Relaxed structures: SnS2

In SnS2, one Sn atom in 8 was replaced by Zn, As or Mo. All runs used one cell of 24 atoms, in which the atoms and the lattice relaxed.

Zn substituting for Sn in SnS2 (P63mc), 1 in 8, spin-polarized, relaxed in r2SCAN+rVV10 (our DFT code):
{"group": "P3m1", "cell": {"a": 7.313, "c": 11.58}, "sites": [["S", "1a", 0, 0, 0.3725], ["S", "1b", "1/3", "2/3", 0.1277], ["S", "1b", "1/3", "2/3", 0.6259], ["S", "1c", "2/3", "1/3", 0.8743], ["S", "3d", 0.1636, 0.3271, 0.8794], ["S", "3d", 0.3268, 0.1634, 0.1225], ["S", "3d", 0.3329, 0.1665, 0.6257], ["S", "3d", 0.5003, 0.0007, 0.3727], ["Sn", "1c", "2/3", "1/3", 0.4996], ["Sn", "3d", 0.0001, 0.5, 0.0008], ["Sn", "3d", 0.1663, 0.3326, 0.4989], ["Zn", "1a", 0, 0, 0]]}

Zn substituting for Sn in SnS2 (P63mc), 1 in 8, spin-polarized, relaxed in rVV10 (our DFT code):
{"group": "P3m1", "cell": {"a": 7.48, "c": 11.321}, "sites": [["S", "1a", 0, 0, 0.3674], ["S", "1b", "1/3", "2/3", 0.1332], ["S", "1b", "1/3", "2/3", 0.6313], ["S", "1c", "2/3", "1/3", 0.8694], ["S", "3d", 0.164, 0.3281, 0.8749], ["S", "3d", 0.3277, 0.1638, 0.1276], ["S", "3d", 0.333, 0.1665, 0.6309], ["S", "3d", 0.5005, 0.001, 0.3673], ["Sn", "1c", "2/3", "1/3", 0.4992], ["Sn", "3d", 0.0001, 0.5, 0.0008], ["Sn", "3d", 0.1663, 0.3326, 0.4988], ["Zn", "1a", 0, 0, 0.9987]]}

Zn substituting for Sn in SnS2 (P63mc), 1 in 8, spin-polarized, relaxed in LDA (CP2K) (doubtful):
{"group": "P3m1", "cell": {"a": 7.26, "c": 10.84}, "sites": [["S", "1a", 0, 0, 0.3639], ["S", "1b", "1/3", "2/3", 0.1366], ["S", "1b", "1/3", "2/3", 0.6352], ["S", "1c", "2/3", "1/3", 0.8666], ["S", "3d", 0.1632, 0.3264, 0.8727], ["S", "3d", 0.3262, 0.1631, 0.1305], ["S", "3d", 0.3334, 0.1667, 0.6339], ["S", "3d", 0.5005, 0.0009, 0.3636], ["Sn", "1c", "2/3", "1/3", 0.4983], ["Sn", "3d", 0.1663, 0.3327, 0.4984], ["Sn", "3d", 0.5, 0, 0.0008], ["Zn", "1a", 0, 0, 0.9998]]}

As substituting for Sn in SnS2 (P63mc), 1 in 8, spin-polarized, relaxed in r2SCAN+rVV10 (our DFT code):
{"group": "P3m1", "cell": {"a": 7.279, "c": 11.951}, "sites": [["As", "1a", 0, 0, 0.0004], ["S", "1a", 0, 0, 0.3767], ["S", "1b", "1/3", "2/3", 0.1227], ["S", "1b", "1/3", "2/3", 0.623], ["S", "1c", "2/3", "1/3", 0.8779], ["S", "3d", 0.0001, 0.5001, 0.3764], ["S", "3d", 0.1636, 0.3271, 0.8792], ["S", "3d", 0.3277, 0.1639, 0.1216], ["S", "3d", 0.3336, 0.1668, 0.6227], ["Sn", "1c", "2/3", "1/3", 0.4994], ["Sn", "3d", 0.1666, 0.3332, 0.4996], ["Sn", "3d", 0.5, 0.0001, 0.0003]]}

As substituting for Sn in SnS2 (P63mc), 1 in 8, spin-polarized, relaxed in rVV10 (our DFT code):
{"group": "P3m1", "cell": {"a": 7.436, "c": 11.733}, "sites": [["As", "1a", 0, 0, 0.0005], ["S", "1a", 0, 0, 0.3723], ["S", "1b", "1/3", "2/3", 0.1273], ["S", "1b", "1/3", "2/3", 0.6277], ["S", "1c", "2/3", "1/3", 0.8733], ["S", "3d", 0.0003, 0.5001, 0.3718], ["S", "3d", 0.1638, 0.3276, 0.8746], ["S", "3d", 0.3289, 0.1645, 0.1265], ["S", "3d", 0.3338, 0.1669, 0.6272], ["Sn", "1c", "2/3", "1/3", 0.4991], ["Sn", "3d", 0.1666, 0.3332, 0.4996], ["Sn", "3d", 0.5001, 0.0002, 0.0003]]}

As substituting for Sn in SnS2 (P63mc), 1 in 8, spin-polarized, relaxed in LDA (CP2K):
{"group": "P3m1", "cell": {"a": 7.215, "c": 11.348}, "sites": [["As", "1a", 0, 0, 0.0007], ["S", "1a", 0, 0, 0.3703], ["S", "1b", "1/3", "2/3", 0.1295], ["S", "1b", "1/3", "2/3", 0.6295], ["S", "1c", "2/3", "1/3", 0.8719], ["S", "3d", 0.0003, 0.5002, 0.3695], ["S", "3d", 0.1634, 0.3267, 0.8733], ["S", "3d", 0.328, 0.164, 0.1283], ["S", "3d", 0.3339, 0.167, 0.6288], ["Sn", "1c", "2/3", "1/3", 0.4986], ["Sn", "3d", 0.1666, 0.3332, 0.4993], ["Sn", "3d", 0.5001, 0.0002, 0.0005]]}

Mo substituting for Sn in SnS2 (P63mc), 1 in 8, spin-polarized, relaxed in r2SCAN+rVV10 (our DFT code):
{"group": "P3m1", "cell": {"a": 7.318, "c": 11.796}, "sites": [["Mo", "1a", 0, 0, 0.9821], ["S", "1a", 0, 0, 0.3773], ["S", "1b", "1/3", "2/3", 0.1233], ["S", "1b", "1/3", "2/3", 0.6256], ["S", "1c", "2/3", "1/3", 0.876], ["S", "3d", 0.1631, 0.3261, 0.88], ["S", "3d", 0.3139, 0.157, 0.1177], ["S", "3d", 0.3333, 0.1667, 0.6255], ["S", "3d", 0.5001, 0.0002, 0.377], ["Sn", "1c", "2/3", "1/3", 0.5012], ["Sn", "3d", 0.1666, 0.3332, 0.5011], ["Sn", "3d", 0.5025, 0.0051, 0.0035]]}

Mo substituting for Sn in SnS2 (P63mc), 1 in 8, spin-polarized, relaxed in rVV10 (our DFT code) (doubtful):
{"group": "P3m1", "cell": {"a": 7.481, "c": 11.563}, "sites": [["Mo", "1a", 0, 0, 0.9691], ["S", "1a", 0, 0, 0.3727], ["S", "1b", "1/3", "2/3", 0.132], ["S", "1b", "1/3", "2/3", 0.6305], ["S", "1c", "2/3", "1/3", 0.8714], ["S", "3d", 0.1586, 0.3171, 0.8751], ["S", "3d", 0.3009, 0.1504, 0.1203], ["S", "3d", 0.3328, 0.1664, 0.6305], ["S", "3d", 0.5004, 0.0007, 0.3722], ["Sn", "1c", "2/3", "1/3", 0.5018], ["Sn", "3d", 0.1665, 0.3329, 0.5006], ["Sn", "3d", 0.5042, 0.0084, 0.0089]]}

Mo substituting for Sn in SnS2 (P63mc), 1 in 8, spin-polarized, relaxed in LDA (CP2K) (doubtful):
{"group": "P3m1", "cell": {"a": 7.264, "c": 11.125}, "sites": [["Mo", "1a", 0, 0, 0.9704], ["S", "1a", 0, 0, 0.3704], ["S", "1b", "1/3", "2/3", 0.1339], ["S", "1b", "1/3", "2/3", 0.6331], ["S", "1c", "2/3", "1/3", 0.8697], ["S", "3d", 0.1598, 0.3196, 0.8726], ["S", "3d", 0.3009, 0.1505, 0.1224], ["S", "3d", 0.3328, 0.1664, 0.6331], ["S", "3d", 0.5002, 0.0005, 0.3699], ["Sn", "1c", "2/3", "1/3", 0.5018], ["Sn", "3d", 0.1664, 0.3329, 0.5007], ["Sn", "3d", 0.5038, 0.0076, 0.0081]]}
